Relaxed structures: MgCeCu2

In MgCeCu2, every Mg atom was replaced by Ag or Cd. Each began in the structure of MgCeCu2, and the atoms and the lattice relaxed within its symmetry.

MgCeCu2 (P63/mmc), relaxed in PBEsol (VASP):
{"group": "P6_3/mmc", "cell": {"a": 4.555, "c": 8.29}, "sites": [["Ce", "2c", "1/3", "2/3", 0.25], ["Cu", "4f", "1/3", "2/3", 0.5897], ["Mg", "2a", 0, 0, 0]]}

MgCeCu2 (P63/mmc), relaxed in r2SCAN (VASP):
{"group": "P6_3/mmc", "cell": {"a": 4.589, "c": 8.357}, "sites": [["Ce", "2c", "1/3", "2/3", 0.25], ["Cu", "4f", "1/3", "2/3", 0.5889], ["Mg", "2a", 0, 0, 0]]}

AgCeCu2 (P63/mmc), spin-polarized, relaxed in r2SCAN (VASP) (doubtful):
{"group": "P6_3/mmc", "cell": {"a": 4.483, "c": 8.52}, "sites": [["Ag", "2a", 0, 0, 0], ["Ce", "2c", "1/3", "2/3", 0.25], ["Cu", "4f", "1/3", "2/3", 0.5892]]}

CdCeCu2 (P63/mmc), spin-polarized, relaxed in r2SCAN (VASP) (doubtful):
{"group": "P6_3/mmc", "cell": {"a": 4.607, "c": 8.502}, "sites": [["Cd", "2a", 0, 0, 0], ["Ce", "2c", "1/3", "2/3", 0.25], ["Cu", "4f", "1/3", "2/3", 0.591]]}

AgCeCu2 (P63/mmc), held on the lattice of MgCeCu2, relaxed in PBEsol (VASP):
{"group": "P6_3/mmc", "cell": {"a": 4.555, "c": 8.29}, "sites": [["Ag", "2a", 0, 0, 0], ["Ce", "2c", "1/3", "2/3", 0.25], ["Cu", "4f", "1/3", "2/3", 0.5915]]}

AgCeCu2 (P63/mmc), held on the lattice of MgCeCu2, relaxed in r2SCAN (VASP):
{"group": "P6_3/mmc", "cell": {"a": 4.589, "c": 8.358}, "sites": [["Ag", "2a", 0, 0, 0], ["Ce", "2c", "1/3", "2/3", 0.25], ["Cu", "4f", "1/3", "2/3", 0.5921]]}
